Magnetic moments of Ag6V2O7 (P2/c)

The starting structure is that of Na6Ti2O7 (P2/c), with Ti replaced by V, and Na replaced by Ag.

Method
VASP relaxed the atoms and the lattice in PBE+U, with PBE PAW potentials (O, V_pv, Ag), a 520 eV cutoff, Gaussian smearing of 0.05 eV, U = 3.25 eV on V d and 3×4×2 k-points along the computed cell's own vectors. r2SCAN was run once at that geometry, with no U, from the same starting spins. The spins are collinear and spin–orbit coupling is left out, so no moment has an orbital part. An atom's moment is the part within a sphere round it, so the atoms' moments needn't add up to the cell's.

Computing times, on virtual CPUs of a shared server
Method | k-points | Work | Runs | Total CPU time
PBE+U (VASP) | 3×4×2 | 1 cell of 30 atoms, relaxed | 5 | 4.4 h
r2SCAN (VASP) | 3×4×2 | 1 cell of 30 atoms, fixed geometry | 1 | 1.9 h
A total includes any relaxation, mostly from another method's geometry, and further runs for band edges, spin states, other properties or references, whose cells and meshes can differ.

The atoms moved far, or the cell changed much in shape, as it relaxed. So its bonds may not be those of the starting structure. The PBE+U formation energy is against the pure elements, each relaxed by the same method but with no U on V. It includes the fitted corrections of Wang et al. (2021) that the Materials Project uses: −0.687 eV for each O and −1.700 eV for each V. In a test on known compounds, such values lay typically 0.05 eV per atom from measured enthalpies, and over 0.18 in one case of ten. It doesn't show whether the crystal is stable against other compounds.

Structure
The crystal is monoclinic (P2/c). Its 30-atom cell in POSCAR format:
Ag6V2O7
1.0
8.3357 0 -0.3704
0 5.2867 0
-4.7996 0 10.9904
O V Ag
14 4 12
Direct
0.8043 0.94 0.9757
0.3756 0.081 0.872
0.1909 0.5148 0.8891
0.6244 0.081 0.628
0 0.0698 0.75
0.1957 0.94 0.5243
0.8091 0.5148 0.6109
0.1909 0.4852 0.3891
0.8043 0.06 0.4757
0 0.9302 0.25
0.3756 0.919 0.372
0.8091 0.4852 0.1109
0.6244 0.919 0.128
0.1957 0.06 0.0243
0.1942 0.1841 0.8874
0.8058 0.1841 0.6126
0.1942 0.8159 0.3874
0.8058 0.8159 0.1126
0.6491 0.2949 0.8666
0.3936 0.6788 0.8083
0.9567 0.6894 0.9048
0.6064 0.6788 0.6917
0.3509 0.2949 0.6334
0.0433 0.6894 0.5952
0.9567 0.3106 0.4048
0.6491 0.7051 0.3666
0.3936 0.3212 0.3083
0.0433 0.3106 0.0952
0.6064 0.3212 0.1917
0.3509 0.7051 0.1334

Spin moments in μB, in the same order of atoms:
PBE+U: 0.00 0.00 0.00 0.00 0.00 0.00 0.00 0.00 0.00 0.00 0.00 0.00 0.00 0.00 0.00 0.00 0.00 0.00 0.00 0.00 0.00 0.00 0.00 0.00 0.00 0.00 0.00 0.00 0.00 0.00
r2SCAN: 0.00 0.00 0.00 0.00 0.00 0.00 0.00 0.00 0.00 0.00 0.00 0.00 0.00 0.00 0.00 0.00 0.00 0.00 0.00 0.00 0.00 0.00 0.00 0.00 0.00 0.00 0.00 0.00 0.00 0.00

Results
Property | Method and value
Net spin moment of the 30-atom cell | PBE+U gives 0.00 μB, r2SCAN gives 0.00 μB
Formation energy | PBE+U gives −1.188 eV/atom
Volume | PBE+U gives 15.83 Å³ per atom

In PBE+U the state given has no atom with a moment of 0.1 μB or more, and a gap at the computed k-points. Its spins started with sizes of 3 μB on V. The crystal was first relaxed from a start with parallel spins, and two other patterns of signs were then tried at that geometry. Both ended with much the same moments as the first. An order that wasn't tried may lie lower. The relaxation kept the symmetry of the atoms and their starting spins. Any distortions of under 0.02 Å were then averaged out.